Relaxed structures: SrF2

Films of SrF2 with (111) faces were cut to different thicknesses. Each has the bulk's composition, and bare surfaces. The in-plane lattice was held at the bulk's, and all atoms relaxed.

The (111) surface of SrF2 (Fm-3m), 6.6 Å film, relaxed in r2SCAN (VASP):
6
Lattice="4.0988 0 0 -2.0494 3.5497 0 0 0 17.9686" pbc="T T F"
F 0 0 6.509
Sr 0 2.366 7.319
F 2.049 1.183 8.179
F 0 2.366 9.789
Sr 2.049 1.183 10.65
F 0 0 11.46

The (111) surface of SrF2 (Fm-3m), 6.6 Å film, relaxed in PBEsol (Quantum ESPRESSO):
6
Lattice="4.071 0 0 -2.0355 3.5256 0 0 0 17.9686" pbc="T T F"
F 0 0 6.534
Sr 0 2.35 7.336
F 2.036 1.175 8.187
F 0 2.35 9.782
Sr 2.036 1.175 10.632
F 0 0 11.435

The (111) surface of SrF2 (Fm-3m), 9.9 Å film, relaxed in r2SCAN (VASP):
9
Lattice="4.0988 0 0 -2.0494 3.5497 0 0 0 21.281" pbc="T T F"
F 0 0 6.486
Sr 0 2.366 7.297
F 2.049 1.183 8.145
F 0 2.366 9.789
Sr 2.049 1.183 10.641
F 0 0 11.492
F 2.049 1.183 13.136
Sr 0 0 13.984
F 0 2.366 14.795

The (111) surface of SrF2 (Fm-3m), 9.9 Å film, relaxed in PBEsol (Quantum ESPRESSO):
9
Lattice="4.071 0 0 -2.0355 3.5256 0 0 0 21.281" pbc="T T F"
F 0 0 6.527
Sr 0 2.35 7.331
F 2.036 1.175 8.169
F 0 2.35 9.798
Sr 2.036 1.175 10.641
F 0 0 11.483
F 2.036 1.175 13.112
Sr 0 0 13.951
F 0 2.35 14.754

The (111) surface of SrF2 (Fm-3m), 13.2 Å film, relaxed in r2SCAN (VASP):
12
Lattice="4.0988 0 0 -2.0494 3.5497 0 0 0 24.5934" pbc="T T F"
F 0 0 6.462
Sr 0 2.366 7.273
F 2.049 1.183 8.122
F 0 2.366 9.764
Sr 2.049 1.183 10.616
F 0 0 11.457
F 2.049 1.183 13.137
Sr 0 0 13.978
F 0 2.366 14.83
F 0 0 16.471
Sr 0 2.366 17.321
F 2.049 1.183 18.132

The (111) surface of SrF2 (Fm-3m), 13.2 Å film, relaxed in PBEsol (Quantum ESPRESSO):
12
Lattice="4.071 0 0 -2.0355 3.5256 0 0 0 24.5934" pbc="T T F"
F 0 0 6.52
Sr 0 2.35 7.323
F 2.036 1.175 8.162
F 0 2.35 9.79
Sr 2.036 1.175 10.632
F 0 0 11.463
F 2.036 1.175 13.13
Sr 0 0 13.961
F 0 2.35 14.803
F 0 0 16.431
Sr 0 2.35 17.27
F 2.036 1.175 18.074

The (111) surface of SrF2 (Fm-3m), 16.6 Å film, relaxed in r2SCAN (VASP):
15
Lattice="4.0988 0 0 -2.0494 3.5497 0 0 0 27.9059" pbc="T T F"
F 0 0 6.451
Sr 0 2.366 7.262
F 2.049 1.183 8.11
F 0 2.366 9.752
Sr 2.049 1.183 10.601
F 0 0 11.44
F 2.049 1.183 13.116
Sr 0 0 13.953
F 0 2.366 14.79
F 0 0 16.466
Sr 0 2.366 17.304
F 2.049 1.183 18.154
F 0 2.366 19.796
Sr 2.049 1.183 20.644
F 0 0 21.455

The (111) surface of SrF2 (Fm-3m), 16.6 Å film, relaxed in PBEsol (Quantum ESPRESSO):
15
Lattice="4.071 0 0 -2.0355 3.5256 0 0 0 27.9059" pbc="T T F"
F 0 0 6.515
Sr 0 2.35 7.318
F 2.036 1.175 8.157
F 0 2.35 9.785
Sr 2.036 1.175 10.627
F 0 0 11.458
F 2.036 1.175 13.122
Sr 0 0 13.953
F 0 2.35 14.783
F 0 0 16.448
Sr 0 2.35 17.279
F 2.036 1.175 18.121
F 0 2.35 19.748
Sr 2.036 1.175 20.588
F 0 0 21.391
